Relaxed structures: CdZnO2

In CdZnO2, one O atom in 16 (next to 4 Zn) was replaced by N, F or P. All runs used one cell of 32 atoms, in which the atoms and the lattice relaxed.

CdZnO2 (P3m1), relaxed in r2SCAN (VASP):
{"group": "P3m1", "cell": {"a": 3.396, "c": 11.267}, "sites": [["Cd", "1a", 0, 0, 0.268], ["Cd", "1c", "2/3", "1/3", 0.9917], ["O", "1a", 0, 0, 0.4643], ["O", "1a", 0, 0, 0.9104], ["O", "1c", "2/3", "1/3", 0.1859], ["O", "1c", "2/3", "1/3", 0.6881], ["Zn", "1a", 0, 0, 0.7379], ["Zn", "1c", "2/3", "1/3", 0.5143]]}

N substituting for O (next to 4 Zn) in CdZnO2 (P3m1), 1 in 16, spin-polarized, relaxed in r2SCAN (VASP):
{"group": "P3m1", "cell": {"a": 6.777, "c": 11.308}, "sites": [["Cd", "1a", 0, 0, 0.9898], ["Cd", "1c", "2/3", "1/3", 0.2705], ["Cd", "3d", 0.1662, 0.3325, 0.2673], ["Cd", "3d", 0.5011, 0.0021, 0.9928], ["N", "1a", 0, 0, 0.6906], ["O", "1a", 0, 0, 0.183], ["O", "1c", "2/3", "1/3", 0.4656], ["O", "1c", "2/3", "1/3", 0.9087], ["O", "3d", 0.002, 0.501, 0.6882], ["O", "3d", 0.1667, 0.3334, 0.4622], ["O", "3d", 0.1682, 0.3364, 0.9107], ["O", "3d", 0.5007, 0.0015, 0.1855], ["Zn", "1a", 0, 0, 0.5183], ["Zn", "1c", "2/3", "1/3", 0.7365], ["Zn", "3d", 0.0017, 0.5009, 0.5146], ["Zn", "3d", 0.1638, 0.3276, 0.7385]]}

N substituting for O (next to 4 Zn) in CdZnO2 (P3m1), 1 in 16, spin-polarized, relaxed in PBEsol (VASP):
{"group": "P3m1", "cell": {"a": 6.748, "c": 11.296}, "sites": [["Cd", "1a", 0, 0, 0.9907], ["Cd", "1c", "2/3", "1/3", 0.2711], ["Cd", "3d", 0.1663, 0.3327, 0.2674], ["Cd", "3d", 0.501, 0.002, 0.9934], ["N", "1a", 0, 0, 0.6895], ["O", "1a", 0, 0, 0.1826], ["O", "1c", "2/3", "1/3", 0.4657], ["O", "1c", "2/3", "1/3", 0.909], ["O", "3d", 0.0022, 0.5011, 0.6887], ["O", "3d", 0.1669, 0.3338, 0.4615], ["O", "3d", 0.1681, 0.3363, 0.9107], ["O", "3d", 0.5009, 0.0018, 0.1851], ["Zn", "1a", 0, 0, 0.518], ["Zn", "1c", "2/3", "1/3", 0.7368], ["Zn", "3d", 0.0022, 0.5011, 0.5146], ["Zn", "3d", 0.1627, 0.3254, 0.7383]]}

F substituting for O (next to 4 Zn) in CdZnO2 (P3m1), 1 in 16, relaxed in r2SCAN (VASP):
{"group": "P3m1", "cell": {"a": 6.821, "c": 11.302}, "sites": [["Cd", "1a", 0, 0, 0.993], ["Cd", "1c", "2/3", "1/3", 0.267], ["Cd", "3d", 0.1667, 0.3335, 0.2679], ["Cd", "3d", 0.5004, 0.0008, 0.9944], ["F", "1a", 0, 0, 0.6872], ["O", "1a", 0, 0, 0.1856], ["O", "1c", "2/3", "1/3", 0.4657], ["O", "1c", "2/3", "1/3", 0.9106], ["O", "3d", 0.0007, 0.5004, 0.1863], ["O", "3d", 0.1658, 0.3315, 0.4688], ["O", "3d", 0.1665, 0.3331, 0.909], ["O", "3d", 0.5007, 0.0015, 0.6865], ["Zn", "1a", 0, 0, 0.4984], ["Zn", "1c", "2/3", "1/3", 0.7402], ["Zn", "3d", 0.1822, 0.3645, 0.7415], ["Zn", "3d", 0.5013, 0.0026, 0.5105]]}

F substituting for O (next to 4 Zn) in CdZnO2 (P3m1), 1 in 16, relaxed in PBEsol (VASP):
{"group": "P3m1", "cell": {"a": 6.804, "c": 11.271}, "sites": [["Cd", "1a", 0, 0, 0.9934], ["Cd", "1c", "2/3", "1/3", 0.2674], ["Cd", "3d", 0.1667, 0.3334, 0.2677], ["Cd", "3d", 0.5007, 0.0014, 0.9949], ["F", "1a", 0, 0, 0.6874], ["O", "1a", 0, 0, 0.1856], ["O", "1c", "2/3", "1/3", 0.4654], ["O", "1c", "2/3", "1/3", 0.9107], ["O", "3d", 0.0005, 0.5003, 0.1866], ["O", "3d", 0.1659, 0.3318, 0.468], ["O", "3d", 0.1666, 0.3333, 0.91], ["O", "3d", 0.5008, 0.0017, 0.6863], ["Zn", "1a", 0, 0, 0.4976], ["Zn", "1c", "2/3", "1/3", 0.7396], ["Zn", "3d", 0.1827, 0.3653, 0.742], ["Zn", "3d", 0.5011, 0.0021, 0.5098]]}

P substituting for O (next to 4 Zn) in CdZnO2 (P3m1), 1 in 16, relaxed in r2SCAN (VASP):
{"group": "P3m1", "cell": {"a": 6.859, "c": 11.418}, "sites": [["Cd", "1a", 0, 0, 0.9795], ["Cd", "1c", "2/3", "1/3", 0.2801], ["Cd", "3d", 0.1653, 0.3307, 0.2589], ["Cd", "3d", 0.5058, 0.0116, 0.9992], ["O", "1a", 0, 0, 0.1747], ["O", "1c", "2/3", "1/3", 0.4734], ["O", "1c", "2/3", "1/3", 0.9063], ["O", "3d", 0.0049, 0.5025, 0.6876], ["O", "3d", 0.1704, 0.3409, 0.4527], ["O", "3d", 0.1746, 0.3493, 0.9199], ["O", "3d", 0.5052, 0.0103, 0.1891], ["P", "1a", 0, 0, 0.6898], ["Zn", "1a", 0, 0, 0.4935], ["Zn", "1c", "2/3", "1/3", 0.7354], ["Zn", "3d", 0.007, 0.5035, 0.5123], ["Zn", "3d", 0.1831, 0.3661, 0.7502]]}

P substituting for O (next to 4 Zn) in CdZnO2 (P3m1), 1 in 16, relaxed in PBEsol (VASP):
{"group": "P3m1", "cell": {"a": 6.836, "c": 11.387}, "sites": [["Cd", "1a", 0, 0, 0.9797], ["Cd", "1c", "2/3", "1/3", 0.2799], ["Cd", "3d", 0.1651, 0.3302, 0.2592], ["Cd", "3d", 0.5061, 0.0122, 0.9998], ["O", "1a", 0, 0, 0.1744], ["O", "1c", "2/3", "1/3", 0.4729], ["O", "1c", "2/3", "1/3", 0.9064], ["O", "3d", 0.0041, 0.502, 0.6872], ["O", "3d", 0.1702, 0.3403, 0.4527], ["O", "3d", 0.1747, 0.3494, 0.9203], ["O", "3d", 0.505, 0.0101, 0.1892], ["P", "1a", 0, 0, 0.6902], ["Zn", "1a", 0, 0, 0.4935], ["Zn", "1c", "2/3", "1/3", 0.7349], ["Zn", "3d", 0.0069, 0.5035, 0.5114], ["Zn", "3d", 0.1833, 0.3666, 0.7503]]}
